Relaxed structures: Y4Sb3Bi

In Y4Sb3Bi, every Sb atom was replaced by P or As. Each began in the structure of Y4Sb3Bi, and the atoms and the lattice relaxed within its symmetry.

Y4P3Bi (Cmmm), relaxed in PBEsol (GPAW):
{"group": "Cmmm", "cell": {"a": 8.189, "b": 11.532, "c": 4.048}, "sites": [["Bi", "2c", 0, 0.5, 0.5], ["P", "2d", 0, 0, 0.5], ["P", "4e", 0.25, 0.25, 0], ["Y", "4g", 0.2306, 0, 0], ["Y", "4j", 0, 0.2407, 0.5]]}

Y4As3Bi (Cmmm), relaxed in PBEsol (GPAW):
{"group": "Cmmm", "cell": {"a": 8.33, "b": 11.748, "c": 4.135}, "sites": [["As", "2d", 0, 0, 0.5], ["As", "4e", 0.25, 0.25, 0], ["Bi", "2c", 0, 0.5, 0.5], ["Y", "4g", 0.2351, 0, 0], ["Y", "4j", 0, 0.2428, 0.5]]}

Y4As3Bi (Cmmm), held on the lattice of Y4Sb3Bi, relaxed in r2SCAN (VASP):
{"group": "Cmmm", "cell": {"a": 8.826, "b": 12.479, "c": 4.409}, "sites": [["As", "2d", 0, 0, 0.5], ["As", "4e", 0.25, 0.25, 0], ["Bi", "2c", 0, 0.5, 0.5], ["Y", "4g", 0.2368, 0, 0], ["Y", "4j", 0, 0.2438, 0.5]]}

Y4As3Bi (Cmmm), held on the lattice of Y4Sb3Bi, relaxed in PBEsol (GPAW):
{"group": "Cmmm", "cell": {"a": 8.689, "b": 12.283, "c": 4.336}, "sites": [["As", "2d", 0, 0, 0.5], ["As", "4e", 0.25, 0.25, 0], ["Bi", "2c", 0, 0.5, 0.5], ["Y", "4g", 0.2354, 0, 0], ["Y", "4j", 0, 0.2431, 0.5]]}
